Hf2Cr3Si (P63/mmc)

The starting structure is Materials Project mp-1223823.

VASP relaxed the atoms and the lattice in PBE, with PBE PAW potentials (Si, Cr_pv, Hf_pv), a 520 eV cutoff, Gaussian smearing of 0.1 eV and 6×6×3 k-points along the computed cell's own vectors. The spins are collinear and spin–orbit coupling is left out, so no moment has an orbital part. An atom's moment is the part within a sphere round it, so the atoms' moments needn't add up to the cell's.

Computing times, on virtual CPUs of a shared server
Method | k-points | Work | Runs | Total CPU time
PBE (VASP) | 6×6×3 | 1 cell of 12 atoms, relaxed | 5 | 3.7 h
A total includes any relaxation, mostly from another method's geometry, and further runs for band edges, spin states, other properties or references, whose cells and meshes can differ.

The PBE formation energy is against the pure elements, each relaxed by the same method, and has no fitted corrections. In a test on known compounds, such values lay typically 0.05 eV per atom from measured enthalpies, and over 0.18 in one case of ten. It doesn't show whether the crystal is stable against other compounds.

The crystal is hexagonal, P63/mmc (No. 194), with a = 4.979 Å, c = 8.263 Å. These and the sites are of the conventional cell, and the computed one has 12 atoms.

Element | Site | Position | Spin moment in PBE (μB)
Si | 2a | 0, 0, 0 | 0.00
Cr | 6h | 0.3457, 0.1729, 1/4 | 0.00
Hf | 4f | 1/3, 2/3, 0.0643 | 0.00

Net spin moment of the 12-atom cell: PBE gives 0.00 μB
Formation energy: PBE gives −0.339 eV/atom
Volume: PBE gives 14.79 Å³ per atom

In PBE the state given has no atom with a moment of 0.1 μB or more, and no gap or one of under 0.1 eV. Its spins started with sizes of 3 μB on Cr. The crystal was first relaxed from a start with parallel spins, and two other patterns of signs were then tried at that geometry. Both ended with much the same moments as the first. An order that wasn't tried may lie lower. The relaxation kept the symmetry of the atoms and their starting spins. Any distortions of under 0.02 Å were then averaged out.